Relaxed structures: AuCuSn2

Films of AuCuSn2 were cut with (001), (010) or (100) faces. Each has the bulk's composition, and bare surfaces. Indices refer to the conventional cell of the ordered crystal (Pnnm). On the hexagonal axes of the simpler crystal in which Cu and Au aren't told apart, (001) is of the type {11-20}, (010) is of the type {10-10} and (100) is of the type {0001}. The in-plane lattice was held at the bulk's, and all atoms relaxed.

The (001) surface of AuCuSn2 (Pnnm), 8.6 Å film, relaxed in PBEsol (VASP):
16
Lattice="5.2274 0 0 0 7.2767 0 0 0 19.4602" pbc="T T F"
Sn 3.759 1.129 6.459
Sn 1.468 6.147 6.459
Cu 0 3.638 6.649
Au 2.614 3.638 6.613
Au 0 0 8.582
Cu 2.614 0 8.68
Sn 1.25 2.434 8.689
Sn 3.977 4.842 8.689
Sn 3.864 1.204 10.771
Cu 0 3.638 10.78
Sn 1.364 6.073 10.771
Au 2.614 3.638 10.878
Au 0 0 12.847
Cu 2.614 0 12.811
Sn 1.146 2.509 13.001
Sn 4.082 4.768 13.001

The (100) surface of AuCuSn2 (Pnnm), 10.5 Å film, relaxed in PBEsol (VASP):
16
Lattice="7.2767 0 0 0 4.3096 0 0 0 23.3075" pbc="T T F"
Sn 1.238 2.155 6.57
Cu 0.201 0 7.673
Au 3.643 2.155 7.837
Sn 6.209 2.155 8.712
Sn 2.452 0 9.111
Au 7.135 0 10.308
Cu 3.575 2.155 10.406
Sn 4.653 0 11.591
Sn 1.014 2.155 11.717
Cu 7.214 0 12.902
Au 3.497 2.155 12.999
Sn 6.09 2.155 14.196
Sn 2.571 0 14.596
Au 0.005 0 15.471
Cu 3.84 2.155 15.635
Sn 4.876 0 16.738
